Relaxed structures: Ag3O4

The amount of Au in Ag3O4 was varied, by putting it in place of one Ag atom (site 2 of 2) in cells of 28 and 14 atoms. In each cell the atoms and the lattice relaxed.

Ag3O4 (P21/c), relaxed in PBEsol (VASP):
{"group": "P2_1/c", "cell": {"a": 3.611, "b": 9.169, "c": 5.621, "beta": 104.58}, "sites": [["Ag", "2d", 0.5, 0, 0.5], ["Ag", "4e", 0.2145, 0.6412, 0.4507], ["O", "4e", 0.0246, 0.5452, 0.7281], ["O", "4e", 0.458, 0.6917, 0.1703]]}

Ag3O4 (P21/c), relaxed in SCAN (VASP):
{"group": "P2_1/c", "cell": {"a": 3.571, "b": 9.222, "c": 5.668, "beta": 104.59}, "sites": [["Ag", "2d", 0.5, 0, 0.5], ["Ag", "4e", 0.2155, 0.6416, 0.45], ["O", "4e", 0.0254, 0.5449, 0.7256], ["O", "4e", 0.455, 0.6909, 0.1673]]}

Au substituting for Ag (site 2 of 2) in Ag3O4 (P21/c), 8.33% Au, relaxed in PBEsol (VASP):
{"group": "P-1", "cell": {"a": 5.825, "b": 7.304, "c": 9.134, "alpha": 90.49, "beta": 90.02, "gamma": 111.26}, "sites": [["Ag", "1g", 0, 0.5, 0.5], ["Ag", "2i", 0.0499, 0.8847, 0.1402], ["Ag", "2i", 0.0505, 0.3842, 0.1405], ["Ag", "2i", 0.4495, 0.8652, 0.6421], ["Ag", "2i", 0.4496, 0.3664, 0.6403], ["Ag", "2i", 0.4998, 0.7495, 0.0005], ["Au", "1b", 0, 0, 0.5], ["O", "2i", 0.1714, 0.6056, 0.6916], ["O", "2i", 0.1719, 0.104, 0.6887], ["O", "2i", 0.2261, 0.8498, 0.9523], ["O", "2i", 0.227, 0.3513, 0.9525], ["O", "2i", 0.27, 0.902, 0.4526], ["O", "2i", 0.2753, 0.4024, 0.4518], ["O", "2i", 0.3266, 0.1435, 0.1891], ["O", "2i", 0.3275, 0.6435, 0.1909]]}

Au substituting for Ag (site 2 of 2) in Ag3O4 (P21/c), 16.7% Au, relaxed in PBEsol (VASP) (doubtful):
14
Lattice="-3.6956 -0.0298 0.0588 1.5547 0.0308 -5.4417 -0.0738 -9.1016 0.0322" pbc="T T T"
Ag 0.592 -7.809 -5.123
O -0.711 -2.821 -4.461
O -2.395 -0.456 -4.157
O 0.946 -4.984 -3.936
O -0.714 -7.379 -3.621
Ag -2.047 -3.273 -2.944
Ag -1.07 0.001 -2.691
Ag -0.167 -5.828 -2.406
O -1.5 -1.722 -1.73
O -3.161 -4.117 -1.415
O 0.18 -8.645 -1.194
O -1.504 -6.28 -0.89
Ag -2.807 -1.292 -0.228
Au -1.885 -4.566 0.045

Au substituting for Ag (site 2 of 2) in Ag3O4 (P21/c), 16.7% Au, relaxed in SCAN (VASP):
14
Lattice="-3.6879 -0.0337 0.0777 1.5788 0.0368 -5.4751 -0.0832 -9.1084 0.0398" pbc="T T T"
Ag 0.606 -7.809 -5.147
O -0.694 -2.829 -4.482
O -2.371 -0.459 -4.172
O 0.944 -4.99 -3.947
O -0.689 -7.393 -3.629
Ag -2.018 -3.28 -2.944
Ag -1.055 0.002 -2.699
Ag -0.175 -5.826 -2.414
O -1.503 -1.712 -1.728
O -3.137 -4.115 -1.41
O 0.179 -8.647 -1.186
O -1.499 -6.276 -0.876
Ag -2.799 -1.296 -0.21
Au -1.886 -4.571 0.059
